Relaxed structures: Mo2Re2S7Se

Biaxial strain was applied to Mo2Re2S7Se in the (0001) plane. Positive strain is tensile. The atoms and the rest of the lattice relaxed, so that the only stress is the imposed one.

Mo2Re2S7Se (P3m1), +1.5% biaxial strain in the (0001) plane, relaxed in PBE+D3(BJ) (GPAW):
{"group": "P3m1", "cell": {"a": 3.193, "c": 23.972}, "sites": [["Mo", "1a", 0, 0, 0.6241], ["Mo", "1c", "2/3", "1/3", 0.3739], ["Re", "1a", 0, 0, 0.127], ["Re", "1c", "2/3", "1/3", 0.8712], ["S", "1a", 0, 0, 0.3091], ["S", "1a", 0, 0, 0.4386], ["S", "1a", 0, 0, 0.8096], ["S", "1c", "2/3", "1/3", 0.0624], ["S", "1c", "2/3", "1/3", 0.1897], ["S", "1c", "2/3", "1/3", 0.5593], ["S", "1c", "2/3", "1/3", 0.6888], ["Se", "1a", 0, 0, 0.9462]]}

Mo2Re2S7Se (P3m1), +3% biaxial strain in the (0001) plane, relaxed in PBE+D3(BJ) (GPAW):
{"group": "P3m1", "cell": {"a": 3.24, "c": 23.781}, "sites": [["Mo", "1a", 0, 0, 0.6246], ["Mo", "1c", "2/3", "1/3", 0.3737], ["Re", "1a", 0, 0, 0.1261], ["Re", "1c", "2/3", "1/3", 0.872], ["S", "1a", 0, 0, 0.3091], ["S", "1a", 0, 0, 0.4383], ["S", "1a", 0, 0, 0.8109], ["S", "1c", "2/3", "1/3", 0.0622], ["S", "1c", "2/3", "1/3", 0.1881], ["S", "1c", "2/3", "1/3", 0.56], ["S", "1c", "2/3", "1/3", 0.6892], ["Se", "1a", 0, 0, 0.9458]]}

Mo2Re2S7Se (P3m1), +4.5% biaxial strain in the (0001) plane, relaxed in PBE+D3(BJ) (GPAW):
{"group": "P3m1", "cell": {"a": 3.287, "c": 23.595}, "sites": [["Mo", "1a", 0, 0, 0.6251], ["Mo", "1c", "2/3", "1/3", 0.3734], ["Re", "1a", 0, 0, 0.1254], ["Re", "1c", "2/3", "1/3", 0.8727], ["S", "1a", 0, 0, 0.309], ["S", "1a", 0, 0, 0.4378], ["S", "1a", 0, 0, 0.8121], ["S", "1c", "2/3", "1/3", 0.0625], ["S", "1c", "2/3", "1/3", 0.1869], ["S", "1c", "2/3", "1/3", 0.5606], ["S", "1c", "2/3", "1/3", 0.6895], ["Se", "1a", 0, 0, 0.9449]]}

Mo2Re2S7Se (P3m1), +4.5% biaxial strain in the (0001) plane, other dimensions held, relaxed in PBE+D3(BJ) (GPAW):
{"group": "P3m1", "cell": {"a": 3.287, "c": 24.182}, "sites": [["Mo", "1a", 0, 0, 0.6255], ["Mo", "1c", "2/3", "1/3", 0.373], ["Re", "1a", 0, 0, 0.1248], ["Re", "1c", "2/3", "1/3", 0.8733], ["S", "1a", 0, 0, 0.3101], ["S", "1a", 0, 0, 0.4361], ["S", "1a", 0, 0, 0.814], ["S", "1c", "2/3", "1/3", 0.0633], ["S", "1c", "2/3", "1/3", 0.1849], ["S", "1c", "2/3", "1/3", 0.5624], ["S", "1c", "2/3", "1/3", 0.6885], ["Se", "1a", 0, 0, 0.9442]]}
